Relaxed structures: NaSnP

In NaSnP, every P atom was replaced by N or As. Each began in the structure of NaSnP, and the atoms and the lattice relaxed within its symmetry.

NaSnP (P63mc), relaxed in PBEsol (VASP):
{"group": "P6_3mc", "cell": {"a": 3.868, "c": 11.63}, "sites": [["Na", "2b", "1/3", "2/3", 0.2783], ["P", "2b", "1/3", "2/3", 0.6131], ["Sn", "2a", 0, 0, 0.4995]]}

NaSnN (P63mc), relaxed in PBEsol (VASP):
{"group": "P6_3mc", "cell": {"a": 3.321, "c": 10.885}, "sites": [["N", "2b", "1/3", "2/3", 0.6147], ["Na", "2b", "1/3", "2/3", 0.2604], ["Sn", "2a", 0, 0, 0.0157]]}

NaSnN (P63mc), relaxed in LDA (GPAW):
{"group": "P6_3mc", "cell": {"a": 3.279, "c": 10.682}, "sites": [["N", "2b", "1/3", "2/3", 0.6149], ["Na", "2b", "1/3", "2/3", 0.2605], ["Sn", "2a", 0, 0, 0.0154]]}

NaSnAs (P63mc), relaxed in LDA (GPAW):
{"group": "P6_3mc", "cell": {"a": 3.96, "c": 11.394}, "sites": [["As", "2b", "1/3", "2/3", 0.6142], ["Na", "2b", "1/3", "2/3", 0.2827], ["Sn", "2a", 0, 0, 0.4939]]}

NaSnAs (P63mc), held on the lattice of NaSnP, relaxed in PBEsol (VASP):
{"group": "P6_3mc", "cell": {"a": 3.868, "c": 11.63}, "sites": [["As", "2b", "1/3", "2/3", 0.6144], ["Na", "2b", "1/3", "2/3", 0.2836], ["Sn", "2a", 0, 0, 0.4927]]}

NaSnAs (P63mc), held on the lattice of NaSnP, relaxed in LDA (GPAW):
{"group": "P6_3mc", "cell": {"a": 3.831, "c": 11.39}, "sites": [["As", "2b", "1/3", "2/3", 0.6152], ["Na", "2b", "1/3", "2/3", 0.2838], ["Sn", "2a", 0, 0, 0.4919]]}
